Relaxed structures: Cu2InAlO4

In Cu2InAlO4, every Al atom was replaced by Sc or Ga. Each began in the structure of Cu2InAlO4, and the atoms and the lattice relaxed within its symmetry.

Cu2InScO4 (P-3m1), relaxed in PBEsol (Quantum ESPRESSO):
{"group": "P-3m1", "cell": {"a": 3.244, "c": 11.421}, "sites": [["Cu", "2d", "1/3", "2/3", 0.2451], ["In", "1b", 0, 0, 0.5], ["O", "2d", "1/3", "2/3", 0.0867], ["O", "2d", "1/3", "2/3", 0.4051], ["Sc", "1a", 0, 0, 0]]}

Cu2InGaO4 (P-3m1), held on the lattice of Cu2InAlO4, relaxed in PBEsol (Quantum ESPRESSO):
{"group": "P-3m1", "cell": {"a": 3.062, "c": 11.519}, "sites": [["Cu", "2d", "1/3", "2/3", 0.2416], ["Ga", "1a", 0, 0, 0], ["In", "1b", 0, 0, 0.5], ["O", "2d", "1/3", "2/3", 0.0835], ["O", "2d", "1/3", "2/3", 0.3993]]}
